Relaxed structures from a DFT study of interstitial N in Dy2O3 (Ia-3)

They can include metastable forms and reference structures, such as a clean host or a free molecule. Learned potentials proposed many of the starting structures, and made any amorphous part.

A periodic cell (Dy32NO48, charge -3), relaxed in r2SCAN:
81
Lattice="0 0 -10.5989 0 10.5989 0 10.5989 0 0" pbc="T T T"
Dy 7.951 7.636 -10.592
Dy 0.193 0.191 -10.413
Dy 2.479 2.841 -10.428
O 4.063 1.442 -9.71
O 6.783 3.943 -9.564
O 1.499 6.67 -9.597
O 9.111 9.236 -9.514
O 4.263 9.123 -9.256
N 1.441 1.441 -9.165
O 9.327 1.542 -9.205
O 0.896 4.063 -9.161
O 6.325 6.822 -9.233
O 6.669 1.007 -9.107
O 3.902 4.263 -9.076
O 9.187 6.359 -9.131
O 1.4 9.326 -9.061
Dy 5.311 2.64 -8.33
Dy 10.573 7.926 -8.284
Dy 2.841 0.178 -8.128
Dy 8.28 0.004 -7.958
Dy 2.276 5.312 -7.964
Dy 7.604 5.304 -7.955
Dy 0.178 2.478 -7.764
Dy 5.251 7.988 -7.609
O 9.188 4.33 -6.77
O 3.925 6.348 -6.792
O 6.663 9.547 -6.801
O 4.263 1.527 -6.702
O 6.349 3.81 -6.68
O 1.04 6.783 -6.661
O 9.535 9.072 -6.648
O 1.445 0.896 -6.541
O 9.125 1.348 -6.343
O 1.528 3.903 -6.341
O 6.775 6.68 -6.346
O 3.835 9.187 -6.274
Dy 7.99 2.995 -5.353
Dy 5.274 0.002 -5.347
Dy 2.64 2.277 -5.293
Dy 0.003 5.257 -5.33
Dy 5.287 5.286 -5.319
Dy 2.65 7.602 -5.3
Dy 7.938 8.28 -5.298
Dy 10.58 10.588 -5.266
O 6.821 1.37 -4.282
O 3.812 3.924 -4.256
O 9.106 6.665 -4.267
O 1.473 9.186 -4.247
O 1.008 1.498 -3.936
O 9.548 3.804 -3.942
O 4.26 6.774 -3.924
O 6.338 9.105 -3.939
O 3.943 1.04 -3.821
O 6.681 4.259 -3.83
O 1.371 6.323 -3.783
O 9.211 9.509 -3.771
Dy 5.306 2.65 -3.001
Dy 0.013 7.95 -2.969
Dy 7.636 0.013 -2.655
Dy 8.281 5.306 -2.666
Dy 2.321 10.572 -2.678
Dy 2.997 5.251 -2.614
Dy 0.004 2.647 -2.325
Dy 5.308 7.937 -2.323
O 9.237 1.091 -1.495
O 1.349 4.261 -1.481
O 6.666 6.336 -1.498
O 3.957 9.533 -1.533
O 6.36 1.471 -1.418
O 4.334 3.835 -1.417
O 9.51 6.834 -1.394
O 1.09 9.109 -1.368
O 1.543 1.399 -1.279
O 9.075 3.957 -1.069
O 3.805 6.663 -1.056
O 6.834 9.21 -1.096
Dy 7.926 2.32 -0.032
Dy 5.258 5.275 -0.002
Dy 10.589 5.339 -0.025
Dy 2.647 8.281 -0.002
Dy 5.339 10.578 -0.017

A periodic cell (Dy32NO48, charge -1), relaxed in r2SCAN:
81
Lattice="0 0 -10.5989 0 10.5989 0 10.5989 0 0" pbc="T T T"
Dy 5.316 0.002 -10.577
Dy 7.956 2.307 -10.594
O 3.806 1.374 -9.553
O 6.8 3.935 -9.565
O 1.542 6.66 -9.61
O 9.097 9.203 -9.649
O 9.567 1.528 -9.25
O 1.483 9.588 -9.283
O 1.049 3.807 -9.23
O 6.329 6.8 -9.231
O 4.279 9.104 -9.239
O 6.704 1.045 -9.108
O 3.937 4.25 -9.108
O 9.204 6.3 -9.148
Dy 0.071 7.947 -8.39
Dy 5.315 2.636 -8.3
Dy 2.311 5.303 -7.958
Dy 7.597 5.317 -7.959
Dy 2.93 0.007 -7.945
Dy 8.398 10.564 -7.933
Dy 10.592 2.657 -7.603
Dy 5.294 7.977 -7.614
N 10.491 9.754 -7.208
O 1.447 1.209 -6.801
O 9.209 4.279 -6.798
O 3.915 6.368 -6.81
O 6.663 9.563 -6.783
O 4.28 1.512 -6.679
O 6.323 3.823 -6.681
O 1.047 6.781 -6.712
O 9.398 8.881 -6.622
O 3.793 9.251 -6.357
O 9.053 1.421 -6.305
O 1.49 3.98 -6.334
O 6.764 6.671 -6.341
Dy 5.297 0.031 -5.322
Dy 10.586 0.065 -5.255
Dy 2.662 2.349 -5.313
Dy 7.929 3.024 -5.303
Dy 5.273 5.318 -5.313
Dy 10.58 5.332 -5.327
Dy 2.607 7.648 -5.334
Dy 7.859 8.269 -5.242
O 6.786 1.395 -4.246
O 3.809 3.96 -4.246
O 9.07 6.668 -4.24
O 1.488 9.252 -4.234
O 4.231 6.829 -3.953
O 1.093 1.556 -3.923
O 9.55 3.816 -3.935
O 6.298 9.129 -3.914
O 3.936 1.069 -3.811
O 6.653 4.28 -3.803
O 1.357 6.366 -3.824
O 9.184 9.546 -3.783
Dy 5.296 2.664 -2.99
Dy 10.583 7.969 -3.001
Dy 2.316 0.022 -2.66
Dy 2.981 5.319 -2.667
Dy 8.29 5.297 -2.652
Dy 7.59 0.016 -2.643
Dy 0.004 2.664 -2.318
Dy 5.29 7.956 -2.313
O 9.223 1.063 -1.521
O 1.377 4.261 -1.508
O 6.665 6.342 -1.512
O 3.939 9.574 -1.511
O 6.335 1.51 -1.367
O 4.244 3.811 -1.375
O 9.56 6.79 -1.385
O 1.045 9.114 -1.414
O 1.498 1.39 -1.058
O 9.107 3.93 -1.053
O 3.822 6.664 -1.078
O 6.784 9.224 -1.056
Dy 0.01 0.005 -0.01
Dy 2.652 2.993 0.001
Dy 5.296 5.299 -0.007
Dy 10.596 5.292 -0.012
Dy 7.948 7.593 -0.014
Dy 2.676 8.312 -0.048

A periodic cell (Dy32NO48, charge +1), relaxed in r2SCAN:
81
Lattice="0 0 -10.5989 0 10.5989 0 10.5989 0 0" pbc="T T T"
O 3.84 1.406 -9.617
O 6.774 3.942 -9.57
O 9.096 9.235 -9.56
O 1.462 6.782 -9.519
O 9.493 1.528 -9.261
O 1.013 3.853 -9.258
O 4.248 9.076 -9.259
O 6.333 6.793 -9.238
O 6.642 1.05 -9.119
O 3.898 4.279 -9.119
O 9.21 6.351 -9.094
O 1.178 9.922 -8.789
Dy 5.297 2.686 -8.321
Dy 10.497 7.935 -8.216
Dy 2.275 5.313 -7.957
Dy 7.581 5.306 -7.957
Dy 8.237 10.588 -7.956
Dy 3.279 10.591 -7.929
Dy 10.498 2.723 -7.686
Dy 5.305 7.913 -7.596
N 1.215 10.145 -7.34
O 1.345 1.002 -7.091
O 9.196 4.275 -6.802
O 3.893 6.335 -6.8
O 6.625 9.561 -6.801
O 4.286 1.522 -6.65
O 6.335 3.804 -6.686
O 1.009 6.774 -6.661
O 9.356 9.003 -6.651
O 9.115 1.357 -6.379
O 1.461 3.856 -6.387
O 6.756 6.649 -6.347
O 3.9 9.196 -6.291
Dy 2.668 2.327 -5.285
Dy 7.933 2.984 -5.308
Dy 5.269 5.284 -5.314
Dy 10.587 5.288 -5.287
Dy 2.631 7.632 -5.316
Dy 7.883 8.235 -5.265
Dy 10.528 10.49 -5.341
Dy 5.325 10.594 -5.259
O 3.763 3.91 -4.271
O 6.806 1.378 -4.245
O 9.101 6.657 -4.241
O 1.471 9.216 -4.223
O 1.025 1.476 -4.015
O 9.524 3.801 -3.94
O 4.238 6.789 -3.939
O 6.33 9.118 -3.903
O 3.91 1.058 -3.794
O 6.646 4.253 -3.818
O 1.359 6.346 -3.809
O 9.219 9.533 -3.81
Dy 5.29 2.656 -2.989
Dy 10.587 7.936 -2.975
Dy 2.285 0.007 -2.663
Dy 7.609 0.002 -2.661
Dy 2.972 5.3 -2.672
Dy 8.265 5.296 -2.654
Dy 10.594 2.668 -2.349
Dy 5.294 7.949 -2.332
O 9.213 1.069 -1.515
O 1.355 4.272 -1.517
O 6.646 6.348 -1.507
O 3.916 9.546 -1.524
O 6.34 1.501 -1.394
O 4.238 3.818 -1.387
O 9.522 6.805 -1.375
O 1.036 9.107 -1.285
O 1.463 1.387 -1.074
O 9.106 3.941 -1.055
O 3.77 6.683 -1.056
O 6.794 9.233 -1.06
Dy 5.306 0.022 -0.055
Dy 2.698 8.247 -0.054
Dy 10.515 0.066 -0.049
Dy 7.919 2.341 -0.024
Dy 2.632 3.001 -0.013
Dy 5.285 5.304 -0.012
Dy 10.588 5.337 -0.025
Dy 7.929 7.617 -0.008

A periodic cell (Dy32NO48, charge +3), relaxed in r2SCAN:
81
Lattice="0 0 -10.5989 0 10.5989 0 10.5989 0 0" pbc="T T T"
O 3.84 1.374 -9.576
O 6.775 3.924 -9.563
O 1.454 6.796 -9.501
O 9.16 9.196 -9.532
O 9.56 1.536 -9.308
O 1.033 3.858 -9.25
O 6.322 6.799 -9.229
O 4.204 9.085 -9.241
O 6.681 1.038 -9.103
O 3.913 4.256 -9.116
O 9.185 6.274 -9.108
O 1.195 9.84 -8.706
Dy 5.315 2.689 -8.309
Dy 10.453 7.759 -8.224
Dy 8.314 0.001 -7.951
Dy 2.314 5.301 -7.951
Dy 7.539 5.298 -7.952
N 0.453 10.596 -7.946
Dy 3.335 10.598 -7.95
Dy 10.452 2.84 -7.678
Dy 5.315 7.911 -7.59
O 1.195 0.744 -7.18
O 9.186 4.324 -6.793
O 3.912 6.343 -6.783
O 6.682 9.561 -6.799
O 4.201 1.514 -6.658
O 6.32 3.801 -6.67
O 1.032 6.741 -6.65
O 9.561 9.065 -6.595
O 9.16 1.404 -6.369
O 1.455 3.802 -6.404
O 6.778 6.675 -6.339
O 3.842 9.226 -6.323
Dy 7.927 3 -5.291
Dy 0.002 5.285 -5.253
Dy 5.3 5.315 -5.29
Dy 2.641 7.609 -5.287
Dy 7.915 8.252 -5.275
Dy 5.334 10.597 -5.258
Dy 2.721 2.394 -5.209
Dy 10.447 10.581 -5.107
O 6.808 1.373 -4.26
O 1.457 9.251 -4.25
O 3.799 3.937 -4.245
O 9.119 6.666 -4.248
O 1.062 1.51 -3.999
O 9.541 3.794 -3.935
O 4.245 6.798 -3.928
O 6.34 9.102 -3.93
O 3.943 1.068 -3.783
O 6.666 4.259 -3.807
O 1.378 6.342 -3.793
O 9.199 9.531 -3.732
Dy 5.32 2.669 -2.968
Dy 0.004 7.907 -2.965
Dy 7.558 0 -2.651
Dy 2.996 5.301 -2.65
Dy 8.278 5.301 -2.651
Dy 2.334 0 -2.65
Dy 0.004 2.692 -2.334
Dy 5.32 7.933 -2.334
O 9.199 1.068 -1.569
O 1.378 4.258 -1.509
O 6.666 6.342 -1.496
O 3.943 9.533 -1.517
O 6.338 1.498 -1.372
O 4.245 3.804 -1.373
O 9.541 6.804 -1.367
O 1.063 9.089 -1.301
O 1.458 1.349 -1.05
O 9.118 3.934 -1.055
O 3.799 6.665 -1.055
O 6.807 9.227 -1.041
Dy 10.447 0.021 -0.193
Dy 2.722 8.207 -0.089
Dy 5.332 0.002 -0.044
Dy 7.913 2.348 -0.028
Dy 2.641 2.991 -0.015
Dy 0.001 5.314 -0.049
Dy 5.3 5.287 -0.011
Dy 7.927 7.6 -0.012

A periodic cell (Dy32NO48, charge -2, atomic moments summing to 0.8 μB), relaxed in r2SCAN:
81
Lattice="0 0 -10.5989 0 10.5989 0 10.5989 0 0" pbc="T T T"
Dy 7.949 7.631 -10.596
Dy 2.547 2.917 -10.457
Dy 0.136 0.129 -10.429
O 4.037 1.423 -9.697
O 6.785 3.938 -9.566
O 1.498 6.672 -9.59
O 9.114 9.239 -9.522
O 4.269 9.119 -9.257
O 9.349 1.535 -9.203
O 0.928 4.037 -9.194
O 6.325 6.81 -9.235
O 6.67 1.01 -9.112
N 1.456 1.426 -9.116
O 3.905 4.257 -9.078
O 9.194 6.356 -9.132
O 1.402 9.348 -9.056
Dy 5.324 2.639 -8.326
Dy 10.578 7.926 -8.279
Dy 2.945 0.115 -8.101
Dy 8.274 0.004 -7.951
Dy 2.281 5.323 -7.958
Dy 7.608 5.302 -7.957
Dy 0.106 2.568 -7.731
Dy 5.266 7.974 -7.609
O 9.21 4.299 -6.791
O 3.924 6.35 -6.792
O 6.66 9.545 -6.798
O 1.397 0.944 -6.658
O 4.26 1.512 -6.707
O 6.353 3.806 -6.68
O 1.041 6.785 -6.657
O 9.538 9.083 -6.653
O 9.116 1.36 -6.341
O 1.516 3.908 -6.35
O 6.78 6.673 -6.349
O 3.815 9.208 -6.313
Dy 2.64 2.277 -5.311
Dy 7.979 2.993 -5.335
Dy 0.001 5.267 -5.318
Dy 5.288 5.285 -5.316
Dy 2.65 7.612 -5.299
Dy 7.941 8.28 -5.302
Dy 5.277 10.594 -5.331
Dy 10.588 10.592 -5.289
O 6.806 1.371 -4.279
O 3.802 3.916 -4.259
O 9.107 6.665 -4.267
O 1.484 9.207 -4.244
O 1.029 1.495 -3.933
O 9.551 3.801 -3.935
O 4.257 6.776 -3.931
O 6.34 9.103 -3.941
O 3.933 1.04 -3.821
O 6.669 4.255 -3.818
O 1.369 6.33 -3.784
O 9.219 9.527 -3.793
Dy 5.294 2.644 -2.996
Dy 0.009 7.959 -2.977
Dy 7.638 0.01 -2.661
Dy 8.28 5.303 -2.665
Dy 2.312 10.586 -2.659
Dy 2.99 5.261 -2.627
Dy 0.004 2.644 -2.314
Dy 5.304 7.936 -2.328
O 9.246 1.07 -1.485
O 1.362 4.253 -1.477
O 6.662 6.331 -1.497
O 3.949 9.534 -1.531
O 6.362 1.475 -1.417
O 4.273 3.798 -1.378
O 9.512 6.834 -1.398
O 1.072 9.118 -1.358
O 1.53 1.398 -1.177
O 9.087 3.949 -1.069
O 3.804 6.657 -1.057
O 6.834 9.209 -1.1
Dy 7.931 2.316 -0.032
Dy 5.27 5.28 -0.006
Dy 10.59 5.346 -0.032
Dy 2.646 8.277 -0.006
Dy 5.346 10.578 -0.031

A periodic cell (Dy32NO48, atomic moments summing to 0.7 μB), relaxed in r2SCAN:
81
Lattice="0 0 -10.5989 0 10.5989 0 10.5989 0 0" pbc="T T T"
Dy 5.306 0.009 -10.589
O 3.813 1.385 -9.557
O 6.804 3.934 -9.569
O 1.561 6.639 -9.632
O 9.121 9.229 -9.585
O 9.556 1.503 -9.24
O 1.052 3.799 -9.241
O 9.207 6.287 -9.18
O 6.34 6.812 -9.236
O 4.269 9.124 -9.235
O 1.445 9.586 -9.239
O 6.708 1.037 -9.095
O 3.947 4.258 -9.112
Dy 0.085 7.884 -8.457
Dy 5.31 2.658 -8.306
Dy 2.942 0.021 -7.951
Dy 8.299 0.006 -7.982
Dy 2.322 5.298 -7.963
Dy 7.603 5.323 -7.968
Dy 0.001 2.668 -7.62
Dy 5.288 7.977 -7.62
N 10.464 9.406 -6.869
O 1.389 1.144 -6.762
O 9.215 4.268 -6.809
O 3.91 6.381 -6.814
O 9.323 8.634 -6.757
O 6.689 9.561 -6.775
O 4.267 1.522 -6.69
O 6.325 3.827 -6.688
O 1.051 6.771 -6.733
O 1.494 3.963 -6.351
O 3.799 9.264 -6.364
O 9.061 1.376 -6.348
O 6.748 6.67 -6.347
Dy 5.293 0.044 -5.321
Dy 2.682 2.361 -5.32
Dy 7.925 3.028 -5.315
Dy 5.263 5.322 -5.321
Dy 10.587 5.329 -5.336
Dy 2.602 7.668 -5.343
Dy 7.798 8.23 -5.195
Dy 10.573 0.217 -5.124
O 6.798 1.403 -4.256
O 3.81 3.965 -4.251
O 9.077 6.673 -4.244
O 1.483 9.303 -4.229
O 4.231 6.844 -3.958
O 1.141 1.612 -3.88
O 9.556 3.804 -3.947
O 6.277 9.149 -3.901
O 3.953 1.077 -3.814
O 6.665 4.287 -3.822
O 1.357 6.387 -3.836
O 9.175 9.562 -3.849
Dy 5.303 2.682 -2.995
Dy 10.591 7.984 -3.018
Dy 2.984 5.334 -2.674
Dy 8.293 5.304 -2.658
Dy 2.345 0.038 -2.642
Dy 7.584 0.032 -2.645
Dy 0.016 2.693 -2.3
Dy 5.286 7.959 -2.306
O 9.232 1.063 -1.536
O 1.388 4.274 -1.514
O 6.678 6.356 -1.513
O 3.945 9.582 -1.498
O 6.345 1.521 -1.366
O 4.255 3.829 -1.385
O 9.566 6.808 -1.393
O 1.052 9.12 -1.41
O 9.107 3.933 -1.058
O 3.824 6.679 -1.075
O 1.504 1.397 -1.045
O 6.795 9.24 -1.049
Dy 0.017 0.012 -0.026
Dy 7.963 2.322 -0.009
Dy 2.665 3.004 -0.009
Dy 0.006 5.29 -0.033
Dy 5.304 5.31 -0.013
Dy 7.953 7.607 -0.019
Dy 2.679 8.321 -0.042

A periodic cell (Dy32NO48, charge +2, atomic moments summing to 0.8 μB), relaxed in r2SCAN:
81
Lattice="0 0 -10.5989 0 10.5989 0 10.5989 0 0" pbc="T T T"
O 3.864 1.396 -9.616
O 6.782 3.933 -9.57
O 1.453 6.798 -9.508
O 9.139 9.217 -9.54
O 9.512 1.513 -9.26
O 1.021 3.866 -9.26
O 4.221 9.082 -9.269
O 6.32 6.799 -9.24
O 6.653 1.035 -9.117
O 3.905 4.272 -9.12
O 9.196 6.312 -9.1
O 1.188 9.947 -8.682
Dy 5.316 2.696 -8.324
Dy 10.459 7.842 -8.214
Dy 3.353 0.026 -7.983
Dy 2.288 5.311 -7.954
Dy 7.557 5.307 -7.953
Dy 8.255 10.584 -7.946
Dy 10.471 2.788 -7.698
Dy 5.293 7.907 -7.6
N 0.986 10.348 -7.394
O 1.395 1.051 -7.222
O 9.183 4.302 -6.794
O 3.893 6.338 -6.791
O 6.612 9.561 -6.807
O 4.254 1.522 -6.666
O 6.332 3.798 -6.682
O 1.017 6.768 -6.65
O 9.392 9.008 -6.631
O 9.156 1.369 -6.375
O 1.451 3.851 -6.394
O 6.747 6.658 -6.349
O 3.826 9.224 -6.332
Dy 2.678 2.354 -5.266
Dy 7.935 2.985 -5.303
Dy 5.277 5.288 -5.309
Dy 10.588 5.286 -5.272
Dy 2.633 7.614 -5.294
Dy 7.879 8.228 -5.269
Dy 5.312 10.589 -5.259
Dy 10.472 10.504 -5.218
O 6.798 1.369 -4.264
O 3.771 3.914 -4.268
O 9.101 6.658 -4.236
O 1.46 9.221 -4.226
O 1.032 1.476 -4.019
O 9.532 3.792 -3.938
O 4.244 6.786 -3.938
O 6.323 9.116 -3.914
O 3.912 1.063 -3.797
O 6.654 4.249 -3.819
O 1.364 6.34 -3.795
O 9.204 9.523 -3.773
Dy 5.3 2.656 -2.988
Dy 10.592 7.917 -2.96
Dy 2.302 0.001 -2.656
Dy 7.59 0.003 -2.661
Dy 2.986 5.292 -2.668
Dy 8.269 5.287 -2.652
Dy 10.598 2.671 -2.345
Dy 5.307 7.933 -2.339
O 9.217 1.056 -1.526
O 1.367 4.261 -1.517
O 6.659 6.343 -1.502
O 3.929 9.533 -1.533
O 6.346 1.497 -1.395
O 4.242 3.804 -1.384
O 9.526 6.801 -1.369
O 1.045 9.1 -1.275
O 1.468 1.373 -1.065
O 9.118 3.929 -1.053
O 3.785 6.663 -1.06
O 6.806 9.226 -1.06
Dy 5.327 0.012 -0.073
Dy 10.495 0.06 -0.086
Dy 2.712 8.216 -0.084
Dy 7.925 2.333 -0.022
Dy 2.636 2.999 -0.015
Dy 5.297 5.289 -0.02
Dy 10.596 5.328 -0.042
Dy 7.93 7.611 -0.01

A periodic cell (Dy32NO48, charge +3), relaxed in r2SCAN:
81
Lattice="0 0 -10.5989 0 10.5989 0 10.5989 0 0" pbc="T T T"
Dy 10.578 0.037 -10.554
Dy 7.902 2.295 -10.577
Dy 5.316 5.268 -10.555
Dy 2.602 8.249 -10.588
Dy 5.252 10.594 -10.583
Dy 2.718 2.909 -10.506
Dy 7.77 7.685 -10.446
Dy 10.507 5.157 -10.304
O 3.773 1.367 -9.524
O 6.796 3.927 -9.524
O 1.45 6.609 -9.467
O 9.097 9.231 -9.541
O 9.519 1.515 -9.213
O 1.098 3.72 -9.21
O 6.282 6.813 -9.191
O 4.206 9.089 -9.221
O 6.635 1.032 -9.093
O 3.945 4.247 -9.074
O 9.156 6.386 -9.149
O 1.348 9.532 -9.094
Dy 10.584 7.967 -8.253
Dy 5.297 2.63 -8.247
Dy 2.332 5.284 -7.882
Dy 7.555 5.295 -7.914
Dy 2.958 10.589 -7.938
Dy 8.251 10.595 -7.943
Dy 10.58 2.605 -7.586
Dy 5.268 7.975 -7.59
O 1.355 1.04 -6.79
O 9.2 4.264 -6.847
O 3.916 6.366 -6.772
O 6.638 9.555 -6.78
O 4.226 1.484 -6.657
O 6.298 3.831 -6.669
O 9.523 9.094 -6.656
O 1.024 6.785 -6.555
O 9.076 1.36 -6.361
O 1.443 3.93 -6.306
O 6.779 6.679 -6.327
O 3.761 9.223 -6.337
Dy 10.473 5.233 -5.352
Dy 2.692 7.672 -5.354
Dy 5.269 0.003 -5.284
Dy 10.562 0.028 -5.34
Dy 2.632 2.308 -5.286
Dy 7.864 2.918 -5.34
Dy 5.298 5.304 -5.303
Dy 7.908 8.3 -5.287
O 3.815 3.929 -4.25
O 6.737 1.366 -4.244
O 9.104 6.702 -4.169
O 1.466 9.174 -4.233
O 9.435 3.661 -4.027
O 1.018 1.465 -3.931
O 4.179 6.813 -3.909
O 6.309 9.104 -3.906
O 3.892 1.043 -3.791
O 6.64 4.254 -3.782
O 9.168 9.645 -3.817
O 1.187 6.12 -3.418
Dy 5.274 2.618 -2.988
Dy 10.556 8.184 -3.039
Dy 8.278 5.198 -2.708
Dy 2.297 0.036 -2.622
Dy 7.54 0.02 -2.633
Dy 3.189 5.301 -2.625
N 0.315 5.426 -2.505
Dy 10.472 2.553 -2.371
Dy 5.305 7.977 -2.277
O 1.17 4.55 -1.754
O 10.451 6.404 -1.601
O 9.181 1.024 -1.485
O 3.877 9.532 -1.477
O 6.292 1.501 -1.355
O 6.832 6.388 -1.443
O 0.969 9.163 -1.359
O 4.197 3.794 -1.339
O 1.455 1.487 -1.071
O 9.104 3.921 -1.027
O 3.88 6.664 -1.007
O 6.744 9.245 -1.006

A periodic cell (Dy32NO48, charge +2, atomic moments summing to 0.8 μB), relaxed in r2SCAN:
81
Lattice="0 0 -10.5989 0 10.5989 0 10.5989 0 0" pbc="T T T"
O 3.798 1.385 -9.594
O 6.791 3.927 -9.588
O 1.486 6.692 -9.623
O 9.093 9.232 -9.583
O 9.526 1.511 -9.261
O 6.353 6.786 -9.272
O 4.243 9.132 -9.276
O 1.073 3.833 -9.151
O 3.933 4.261 -9.172
O 6.656 1.046 -9.148
O 9.22 6.358 -9.128
O 1.354 9.56 -9.13
Dy 5.293 2.648 -8.329
Dy 10.58 7.956 -8.318
Dy 2.368 5.415 -8.099
Dy 7.621 5.3 -8.008
Dy 2.99 10.583 -8.016
Dy 8.254 10.583 -7.992
Dy 10.501 2.586 -7.713
Dy 5.321 8.002 -7.698
O 1.324 1.076 -6.859
O 3.991 6.444 -6.947
O 9.297 4.252 -6.819
O 6.673 9.569 -6.814
O 4.264 1.452 -6.716
O 6.34 3.829 -6.705
O 1.048 6.74 -6.711
O 9.534 9.086 -6.706
O 9.06 1.365 -6.395
O 6.814 6.682 -6.393
O 3.786 9.239 -6.368
O 1.9 4.046 -6.072
Dy 5.362 5.407 -5.413
Dy 2.627 1.985 -5.329
Dy 7.933 2.99 -5.331
N 2.747 4.794 -5.279
Dy 10.497 5.404 -5.258
Dy 2.644 7.578 -5.332
Dy 7.93 8.307 -5.33
Dy 5.323 10.569 -5.336
Dy 10.538 10.563 -5.327
O 3.465 3.955 -4.452
O 6.794 1.376 -4.272
O 9.05 6.68 -4.273
O 1.481 9.23 -4.298
O 9.528 3.829 -3.954
O 6.329 9.094 -3.959
O 0.992 1.444 -3.948
O 4.233 6.749 -3.946
O 3.93 1.068 -3.808
O 6.578 4.261 -3.848
O 9.194 9.564 -3.844
O 1.277 6.418 -3.739
Dy 5.342 2.61 -2.97
Dy 10.552 7.991 -2.976
Dy 8.246 5.296 -2.658
Dy 7.604 10.594 -2.678
Dy 2.903 5.411 -2.561
Dy 2.275 10.577 -2.65
Dy 10.574 2.648 -2.335
Dy 5.291 7.96 -2.342
O 9.206 1.048 -1.52
O 4.199 3.836 -1.487
O 1.337 4.262 -1.483
O 6.65 6.358 -1.532
O 3.911 9.56 -1.536
O 6.326 1.522 -1.419
O 9.524 6.78 -1.394
O 1.022 9.123 -1.393
O 1.471 1.381 -1.068
O 9.078 3.925 -1.073
O 6.779 9.239 -1.081
O 3.785 6.696 -1.04
Dy 5.283 0.01 -0.043
Dy 10.58 0.001 -0.031
Dy 7.926 2.311 -0.038
Dy 2.634 2.994 -0.028
Dy 5.315 5.3 -0.045
Dy 10.552 5.3 -0.017
Dy 7.936 7.625 -0.035
Dy 2.634 8.329 -0.033

A periodic cell (Dy32NO48, atomic moments summing to 0.7 μB), relaxed in r2SCAN:
81
Lattice="0 0 -10.5989 0 10.5989 0 10.5989 0 0" pbc="T T T"
Dy 5.335 0.042 -10.595
Dy 5.306 5.325 -10.592
O 3.825 1.403 -9.562
O 6.697 3.893 -9.559
O 8.875 5.402 -9.553
O 9.144 9.249 -9.55
O 1.582 6.746 -9.548
O 1.068 3.866 -9.255
O 9.57 1.536 -9.241
O 6.356 6.823 -9.211
O 4.292 9.15 -9.224
O 6.694 1.068 -9.106
O 3.924 4.284 -9.099
O 1.427 9.647 -9.128
N 9.305 6.472 -8.842
Dy 5.291 2.661 -8.299
Dy 0.129 8.098 -8.254
Dy 8.314 0.044 -7.956
Dy 2.33 5.345 -7.95
Dy 3.025 0.05 -7.942
Dy 7.485 5.271 -7.861
Dy 0.002 2.713 -7.629
Dy 5.314 7.989 -7.593
O 1.382 1.096 -6.815
O 9.198 4.285 -6.785
O 3.945 6.375 -6.784
O 6.696 9.596 -6.796
O 4.26 1.516 -6.661
O 1.087 6.858 -6.661
O 9.594 9.18 -6.666
O 6.304 3.804 -6.626
O 9.117 1.422 -6.354
O 1.496 3.974 -6.355
O 6.759 6.721 -6.28
O 3.82 9.261 -6.34
Dy 5.318 0.035 -5.293
Dy 0.017 0.06 -5.302
Dy 2.66 2.352 -5.309
Dy 7.966 3.018 -5.284
Dy 5.293 5.338 -5.263
Dy 10.593 5.353 -5.324
Dy 2.67 7.648 -5.287
Dy 7.975 8.334 -5.312
O 9.121 6.72 -4.253
O 1.512 9.27 -4.261
O 6.814 1.4 -4.245
O 3.809 3.959 -4.244
O 9.581 3.845 -3.956
O 1.078 1.532 -3.941
O 4.266 6.836 -3.915
O 6.369 9.134 -3.926
O 3.948 1.084 -3.808
O 6.688 4.286 -3.784
O 1.38 6.38 -3.8
O 9.245 9.605 -3.812
Dy 5.316 2.679 -2.984
Dy 0.015 8.003 -3.003
Dy 2.333 0.04 -2.661
Dy 7.63 0.034 -2.65
Dy 3.014 5.337 -2.658
Dy 8.313 5.335 -2.652
Dy 0.015 2.679 -2.331
Dy 5.324 7.981 -2.312
O 9.247 1.071 -1.507
O 1.415 4.267 -1.532
O 6.688 6.38 -1.49
O 3.969 9.601 -1.509
O 6.374 1.531 -1.371
O 4.269 3.836 -1.372
O 9.572 6.867 -1.358
O 1.076 9.14 -1.381
O 1.517 1.406 -1.059
O 9.149 3.932 -1.139
O 3.817 6.714 -1.055
O 6.831 9.248 -1.032
Dy 0.149 5.375 -0.102
Dy 0.016 0.048 -0.025
Dy 7.975 2.382 -0.006
Dy 2.673 3.015 -0.004
Dy 7.943 7.654 -0.01
Dy 2.7 8.354 -0.014
